Relaxed structures: SrGa4S7

In SrGa4S7, a fraction x of the Ga atoms was replaced by Al. Every composition used one cell of 24 atoms with 8 of these sites, and the atoms and the lattice relaxed.

SrGa4S7 (C2/c), relaxed in HSE06:
{"group": "C2/c", "cell": {"a": 16.571, "b": 10.918, "c": 6.841, "beta": 106.17}, "sites": [["Ga", "8f", 0.12, 0.4386, 0.7797], ["Ga", "8f", 0.1743, 0.0895, 0.7796], ["S", "4e", 0, 0.4578, 0.25], ["S", "8f", 0.1127, 0.0484, 0.0291], ["S", "8f", 0.1278, 0.265, 0.6127], ["S", "8f", 0.1815, 0.4083, 0.1257], ["Sr", "4e", 0, 0.1734, 0.25]]}

SrGa4S7 (C2/c), relaxed in r2SCAN+rVV10:
{"group": "C2/c", "cell": {"a": 16.469, "b": 10.791, "c": 6.777, "beta": 106.08}, "sites": [["Ga", "8f", 0.1208, 0.4389, 0.7809], ["Ga", "8f", 0.175, 0.0903, 0.7762], ["S", "4e", 0, 0.458, 0.25], ["S", "8f", 0.1134, 0.0516, 0.0283], ["S", "8f", 0.1315, 0.2676, 0.6064], ["S", "8f", 0.1806, 0.4033, 0.1281], ["Sr", "4e", 0, 0.1738, 0.25]]}

Sr2Al3Ga5S14 (P1), relaxed in PBEsol:
24
Lattice="8.2276 -5.4087 -0.0137 8.2115 5.3842 -0.0077 -1.9008 0.0064 6.4876" pbc="T T T"
S 1.801 -0.557 0.172
S 10.142 -2.523 0.673
S 10.956 1.023 0.789
Ga 5.826 -0.66 1.42
Ga 13.154 0.959 1.436
Sr 7.724 3.533 1.604
S 7.742 0.468 1.694
Al 9.672 -0.641 1.753
Ga 2.341 0.976 1.79
S 4.549 1.047 2.4
S 5.34 -2.517 2.563
S 13.701 -0.561 3.064
S 0.851 0.532 3.429
S 9.164 2.529 3.924
S 10.03 -1.028 4.002
Al 12.203 -0.995 4.674
Ga 4.867 0.641 4.659
Sr 6.811 -3.571 4.853
S 6.781 -0.501 4.943
Al 1.382 -0.971 5.036
Ga 8.717 0.633 5.006
S 3.574 -1.05 5.652
S 4.388 2.513 5.774
S 12.741 0.506 6.285

Sr2Al3Ga5S14 (P1), relaxed in r2SCAN:
24
Lattice="8.2521 -5.4443 0.0029 8.2439 5.4317 0.0078 -1.8946 0.0044 6.5545" pbc="T T T"
S 1.83 -0.569 0.212
S 10.138 -2.556 0.761
S 11.006 0.98 0.83
Ga 5.85 -0.672 1.441
Ga 13.211 0.961 1.462
Sr 7.76 3.525 1.641
S 7.788 0.429 1.66
Al 9.716 -0.661 1.83
Ga 2.343 0.969 1.831
S 4.552 1.011 2.444
S 5.386 -2.556 2.55
S 13.731 -0.564 3.094
S 0.883 0.546 3.504
S 9.168 2.575 4.046
S 10.092 -0.973 4.078
Al 12.268 -0.977 4.737
Ga 4.893 0.662 4.713
Sr 6.839 -3.554 4.924
S 6.822 -0.463 4.933
Al 1.386 -0.963 5.111
Ga 8.752 0.662 5.109
S 3.575 -0.999 5.729
S 4.454 2.562 5.795
S 12.777 0.528 6.348

Sr2Al3Ga5S14 (P1), relaxed in r2SCAN+rVV10:
24
Lattice="8.2242 -5.4073 0.0073 8.2106 5.3867 0.0138 -1.8835 0.0063 6.5104" pbc="T T T"
S 1.823 -0.582 0.203
S 10.16 -2.524 0.726
S 10.955 1.004 0.836
Ga 5.824 -0.668 1.437
Ga 13.152 0.953 1.476
Sr 7.728 3.496 1.635
S 7.759 0.424 1.658
Al 9.687 -0.659 1.82
Ga 2.347 0.967 1.805
S 4.548 1.032 2.425
S 5.321 -2.523 2.571
S 13.68 -0.583 3.091
S 0.885 0.562 3.474
S 9.184 2.536 3.989
S 10.044 -1.006 4.063
Al 12.213 -0.983 4.729
Ga 4.871 0.652 4.686
Sr 6.82 -3.53 4.896
S 6.799 -0.463 4.91
Al 1.395 -0.961 5.063
Ga 8.729 0.652 5.078
S 3.577 -1.029 5.689
S 4.386 2.522 5.795
S 12.731 0.537 6.323

SrAl2Ga2S7 (P-1), relaxed in PBEsol:
{"group": "P-1", "cell": {"a": 6.76, "b": 9.825, "c": 9.843, "alpha": 66.62, "beta": 76.22, "gamma": 76.22}, "sites": [["Al", "2i", 0.2259, 0.562, 0.6788], ["Al", "2i", 0.2766, 0.9162, 0.7369], ["Ga", "2i", 0.2228, 0.2653, 0.0832], ["Ga", "2i", 0.2746, 0.3203, 0.44], ["S", "2i", 0.0279, 0.839, 0.937], ["S", "2i", 0.1071, 0.1363, 0.6062], ["S", "2i", 0.1208, 0.4155, 0.2241], ["S", "2i", 0.2501, 0.5451, 0.456], ["S", "2i", 0.375, 0.7768, 0.5874], ["S", "2i", 0.3935, 0.3975, 0.8618], ["S", "2i", 0.4726, 0.0613, 0.1639], ["Sr", "2i", 0.2503, 0.8283, 0.1704]]}

SrAl2Ga2S7 (P-1), relaxed in r2SCAN:
{"group": "P-1", "cell": {"a": 6.822, "b": 9.874, "c": 9.884, "alpha": 66.83, "beta": 76.5, "gamma": 76.54}, "sites": [["Al", "2i", 0.222, 0.6815, 0.5604], ["Al", "2i", 0.279, 0.7379, 0.9154], ["Ga", "2i", 0.2208, 0.0846, 0.2627], ["Ga", "2i", 0.2776, 0.4407, 0.3194], ["S", "2i", 0.033, 0.9354, 0.8371], ["S", "2i", 0.1161, 0.6072, 0.1351], ["S", "2i", 0.1212, 0.2267, 0.4103], ["S", "2i", 0.2493, 0.4607, 0.5412], ["S", "2i", 0.3747, 0.5948, 0.7713], ["S", "2i", 0.3853, 0.8621, 0.3923], ["S", "2i", 0.4677, 0.1677, 0.0619], ["Sr", "2i", 0.2489, 0.1751, 0.8253]]}

SrAl2Ga2S7 (P-1), relaxed in r2SCAN+rVV10:
{"group": "P-1", "cell": {"a": 6.778, "b": 9.831, "c": 9.833, "alpha": 66.63, "beta": 76.49, "gamma": 76.53}, "sites": [["Al", "2i", 0.2225, 0.6816, 0.5611], ["Al", "2i", 0.2767, 0.7371, 0.9155], ["Ga", "2i", 0.223, 0.0845, 0.2638], ["Ga", "2i", 0.2772, 0.4402, 0.3191], ["S", "2i", 0.0318, 0.9372, 0.8352], ["S", "2i", 0.1106, 0.6036, 0.1342], ["S", "2i", 0.1221, 0.2244, 0.4139], ["S", "2i", 0.2493, 0.4605, 0.5413], ["S", "2i", 0.374, 0.5906, 0.7743], ["S", "2i", 0.3906, 0.8633, 0.3968], ["S", "2i", 0.4691, 0.169, 0.0603], ["Sr", "2i", 0.2493, 0.1748, 0.8252]]}

Sr2Al7GaS14 (P1), relaxed in PBEsol:
24
Lattice="8.2647 -5.4381 -0.1294 8.2461 5.41 -0.1275 -2.0027 0.0044 6.3808" pbc="T T T"
S 1.843 -0.612 0.189
S 11.076 0.964 0.354
S 10.316 -2.605 0.451
Al 9.671 -0.611 1.224
Al 13.169 0.94 1.2
Ga 5.793 -0.683 1.447
Sr 7.726 3.631 1.462
Al 2.327 0.966 1.738
S 7.739 0.415 1.872
S 4.515 1.01 2.405
S 5.228 -2.571 2.483
S 13.702 -0.583 2.801
S 0.838 0.618 3.373
S 10.074 -0.99 3.554
S 9.273 2.587 3.633
Al 12.169 -0.989 4.398
Al 8.648 0.582 4.403
Al 4.773 0.642 4.641
Sr 6.764 -3.649 4.666
Al 1.313 -0.962 4.923
S 6.715 -0.426 5.057
S 3.507 -1.035 5.574
S 4.214 2.532 5.647
S 12.706 0.543 5.99

Sr2Al7GaS14 (P1), relaxed in r2SCAN:
24
Lattice="8.2289 -5.4502 -0.0116 8.2194 5.4356 -0.0068 -1.9004 0.0046 6.5495" pbc="T T T"
S 1.834 -0.568 0.237
S 10.094 -2.585 0.773
S 11.016 0.931 0.761
Ga 5.824 -0.674 1.447
Al 13.191 0.949 1.427
Sr 7.733 3.526 1.624
S 7.762 0.428 1.652
Al 9.693 -0.662 1.789
Al 2.311 0.959 1.833
S 5.386 -2.587 2.508
S 4.493 0.963 2.477
S 13.674 -0.563 3.037
S 0.875 0.57 3.506
S 10.068 -0.944 4.044
S 9.122 2.576 4.042
Al 12.244 -0.973 4.71
Al 4.859 0.648 4.725
Sr 6.811 -3.523 4.907
S 6.793 -0.424 4.922
Al 1.352 -0.957 5.101
Al 8.729 0.648 5.055
S 3.542 -0.971 5.724
S 4.439 2.562 5.761
S 12.731 0.548 6.311

Sr2Al7GaS14 (P1), relaxed in r2SCAN+rVV10:
24
Lattice="8.2047 -5.4161 -0.0075 8.1889 5.3921 -0.0008 -1.8901 0.0068 6.5091" pbc="T T T"
S 1.828 -0.58 0.228
S 10.12 -2.554 0.738
S 10.968 0.958 0.768
Ga 5.801 -0.671 1.444
Al 13.137 0.94 1.44
S 7.737 0.423 1.649
Sr 7.703 3.498 1.618
Al 9.669 -0.659 1.78
Al 2.317 0.958 1.809
S 5.329 -2.557 2.53
S 4.493 0.985 2.46
S 13.629 -0.584 3.035
S 0.876 0.585 3.477
S 10.024 -0.976 4.031
S 9.137 2.541 3.987
Al 12.194 -0.98 4.703
Al 4.838 0.638 4.703
Sr 6.796 -3.502 4.883
S 6.772 -0.426 4.9
Al 8.708 0.639 5.027
Al 1.361 -0.953 5.057
S 3.544 -1.003 5.688
S 4.371 2.524 5.764
S 12.691 0.552 6.29

SrAl4S7 (C2/c), relaxed in PBEsol:
{"group": "C2/c", "cell": {"a": 16.413, "b": 10.82, "c": 6.754, "beta": 106.95}, "sites": [["Al", "8f", 0.1198, 0.4415, 0.7673], ["Al", "8f", 0.1729, 0.0893, 0.7777], ["S", "4e", 0, 0.4571, 0.25], ["S", "8f", 0.113, 0.0516, 0.0303], ["S", "8f", 0.1293, 0.2648, 0.6092], ["S", "8f", 0.182, 0.4082, 0.1164], ["Sr", "4e", 0, 0.1713, 0.25]]}

SrAl4S7 (C2/c), relaxed in r2SCAN+rVV10:
{"group": "C2/c", "cell": {"a": 16.392, "b": 10.814, "c": 6.778, "beta": 106.39}, "sites": [["Al", "8f", 0.121, 0.4402, 0.7739], ["Al", "8f", 0.1727, 0.0886, 0.7775], ["S", "4e", 0, 0.4615, 0.25], ["S", "8f", 0.1148, 0.0535, 0.0339], ["S", "8f", 0.13, 0.2648, 0.6139], ["S", "8f", 0.1828, 0.4102, 0.12], ["Sr", "4e", 0, 0.1762, 0.25]]}
